Orthorhombic Cu2TiSnO6 from first principles

Cu2TiSnO6 was derived from CuGeO3 (Pmma) by replacing 50% of the Ge by Sn in an ordered pattern, then replacing Ge by Ti.

How was it computed?
We optimised the atoms and lattice with plane-wave r2SCAN+D3(BJ) in our DFT code, keeping the symmetry. For comparison we relaxed it with the hybrid HSE06+D3(BJ) (our DFT code).

Computing times, on virtual CPUs of a shared AMD EPYC server
Method | k-points | One run
r2SCAN+D3(BJ) (our DFT code) | 4×10×6 | 3.1 min on 1 CPU
rSCAN (VASP) | 4×10×6 | not given
v2-sregTM (VASP) | 4×10×6 | not given
HSEsol (our DFT code) | 2×6×4 | 84 s on 2 CPUs
HSE06+D3(BJ) (our DFT code) | 2×5×3 | 1.9 min on 1 CPU
One run is the wall time to compute the 10-atom cell from scratch, at fixed geometry with those k-points, plus any analysis of its bands, orbitals and charges, which differs between methods. Semilocal runs correct the energies, forces and stresses of HSE06+D3(BJ) (our DFT code) for a coarse k-mesh, and a single run's time leaves them out.

A machine-learned potential finds that this structure, once disturbed, distorts and gains at least 13 meV per atom. HSE06+D3(BJ) (our DFT code): In tests on layered crystals, this functional made a layer's own lattice about 1% too small, and put the layers about 3% too close. The HSE06+D3(BJ) k-mesh is coarse, which can put its gap about 0.05 eV off. Bulk Cu2TiSnO6 was computed with parallel spins. At its relaxed geometry under rVV10, the lower of two antiparallel starts ends about 40 meV per magnetic atom lower, so the moment, gap and stability given are not the ground state's.

Where are the atoms?
The crystal is orthorhombic (Pmm2). Its primitive cell in fractional coordinates:
a, b, c = 7.469, 3.14, 4.95 Å; α, β, γ = 90°, 90°, 90°
O 0.25 0 0.7219
O 0.75 0 0.3237
O 0.0496 0.5 0.2279
O 0.9347 0.5 0.7559
O 0.4504 0.5 0.2279
O 0.5653 0.5 0.7559
Cu 0.9944 0 0.9933
Cu 0.5056 0 0.9933
Sn 0.25 0.5 0.4872
Ti 0.75 0.5 0.5129

What is known of its stability?
At 0 K, r2SCAN+D3(BJ) finds it unstable in this magnetic order.

What does the calculation predict?
Property | Method and value
Band gap (eV) | r2SCAN+D3(BJ) gives 0.81, HSE06+D3(BJ) gives 3.13
Formation energy (eV/atom) | r2SCAN+D3(BJ) gives −1.672, HSE06+D3(BJ) gives −1.579
Spin moment per atom (μB) | r2SCAN+D3(BJ) gives 0.20, HSE06+D3(BJ) gives 0.20
Volume per atom (Å³) | r2SCAN+D3(BJ) gives 11.61, HSE06+D3(BJ) gives 11.55

In r2SCAN+D3(BJ) the valence edge is mainly Cu d and O p; the conduction edge is mainly Cu d. rVV10 in our DFT code disagrees on the band gap, giving 0.00 eV. PBEsol+DMFT in the program w2dynamics has no result, as its Monte Carlo chains kept copper's hole in too low an orbital.